Relaxed structures: Rh2CuSn

In Rh2CuSn, every Sn atom was replaced by Si, Ga or Ge. Each began in the structure of Rh2CuSn, and the atoms and the lattice relaxed within its symmetry.

Rh2CuSn (Fm-3m), relaxed in TM (VASP):
{"group": "Fm-3m", "cell": {"a": 6.14}, "sites": [["Cu", "4a", 0, 0, 0], ["Rh", "8c", 0.25, 0.25, 0.25], ["Sn", "4b", 0, 0, 0.5]]}

Rh2CuSn (Fm-3m), relaxed in r2SCAN+rVV10 (our DFT code):
{"group": "Fm-3m", "cell": {"a": 6.131}, "sites": [["Cu", "4a", 0, 0, 0], ["Rh", "8c", 0.25, 0.25, 0.25], ["Sn", "4b", 0, 0, 0.5]]}

Rh2CuSi (Fm-3m), relaxed in LDA (Quantum ESPRESSO):
{"group": "Fm-3m", "cell": {"a": 5.784}, "sites": [["Cu", "4a", 0, 0, 0], ["Rh", "8c", 0.25, 0.25, 0.25], ["Si", "4b", 0, 0, 0.5]]}

Rh2CuSi (Fm-3m), relaxed in TM (VASP):
{"group": "Fm-3m", "cell": {"a": 5.836}, "sites": [["Cu", "4a", 0, 0, 0], ["Rh", "8c", 0.25, 0.25, 0.25], ["Si", "4b", 0, 0, 0.5]]}

Rh2CuSi (Fm-3m), relaxed in rev-vdW-DF2 (CP2K):
{"group": "Fm-3m", "cell": {"a": 5.896}, "sites": [["Cu", "4a", 0, 0, 0], ["Rh", "8c", 0.25, 0.25, 0.25], ["Si", "4b", 0, 0, 0.5]]}

Rh2CuGa (Fm-3m), relaxed in TM (VASP):
{"group": "Fm-3m", "cell": {"a": 5.931}, "sites": [["Cu", "4a", 0, 0, 0], ["Ga", "4b", 0, 0, 0.5], ["Rh", "8c", 0.25, 0.25, 0.25]]}

Rh2CuGa (Fm-3m), relaxed in r2SCAN+rVV10 (our DFT code):
{"group": "Fm-3m", "cell": {"a": 5.915}, "sites": [["Cu", "4a", 0, 0, 0], ["Ga", "4b", 0, 0, 0.5], ["Rh", "8c", 0.25, 0.25, 0.25]]}

Rh2CuGa (Fm-3m), relaxed in rev-vdW-DF2 (CP2K):
{"group": "Fm-3m", "cell": {"a": 5.988}, "sites": [["Cu", "4a", 0, 0, 0], ["Ga", "4b", 0, 0, 0.5], ["Rh", "8c", 0.25, 0.25, 0.25]]}

Rh2CuGe (Fm-3m), relaxed in TM (VASP):
{"group": "Fm-3m", "cell": {"a": 5.925}, "sites": [["Cu", "4a", 0, 0, 0], ["Ge", "4b", 0, 0, 0.5], ["Rh", "8c", 0.25, 0.25, 0.25]]}

Rh2CuGe (Fm-3m), relaxed in rev-vdW-DF2 (CP2K):
{"group": "Fm-3m", "cell": {"a": 6.002}, "sites": [["Cu", "4a", 0, 0, 0], ["Ge", "4b", 0, 0, 0.5], ["Rh", "8c", 0.25, 0.25, 0.25]]}

Rh2CuGa (Fm-3m), held on the lattice of Rh2CuSn, relaxed in r2SCAN (our DFT code):
{"group": "Fm-3m", "cell": {"a": 6.154}, "sites": [["Cu", "4a", 0, 0, 0], ["Ga", "4b", 0, 0, 0.5], ["Rh", "8c", 0.25, 0.25, 0.25]]}

Rh2CuGa (Fm-3m), held on the lattice of Rh2CuSn, relaxed in PBEsol (our DFT code):
{"group": "Fm-3m", "cell": {"a": 6.128}, "sites": [["Cu", "4a", 0, 0, 0], ["Ga", "4b", 0, 0, 0.5], ["Rh", "8c", 0.25, 0.25, 0.25]]}

Rh2CuGa (Fm-3m), held on the lattice of Rh2CuSn, relaxed in LDA (Quantum ESPRESSO):
{"group": "Fm-3m", "cell": {"a": 6.079}, "sites": [["Cu", "4a", 0, 0, 0], ["Ga", "4b", 0, 0, 0.5], ["Rh", "8c", 0.25, 0.25, 0.25]]}

Rh2CuGa (Fm-3m), held on the lattice of Rh2CuSn, relaxed in TM (VASP):
{"group": "Fm-3m", "cell": {"a": 6.14}, "sites": [["Cu", "4a", 0, 0, 0], ["Ga", "4b", 0, 0, 0.5], ["Rh", "8c", 0.25, 0.25, 0.25]]}

Rh2CuGa (Fm-3m), held on the lattice of Rh2CuSn, relaxed in r2SCAN+rVV10 (our DFT code):
{"group": "Fm-3m", "cell": {"a": 6.131}, "sites": [["Cu", "4a", 0, 0, 0], ["Ga", "4b", 0, 0, 0.5], ["Rh", "8c", 0.25, 0.25, 0.25]]}

Rh2CuGa (Fm-3m), held on the lattice of Rh2CuSn, relaxed in rev-vdW-DF2 (CP2K):
{"group": "Fm-3m", "cell": {"a": 6.253}, "sites": [["Cu", "4a", 0, 0, 0], ["Ga", "4b", 0, 0, 0.5], ["Rh", "8c", 0.25, 0.25, 0.25]]}
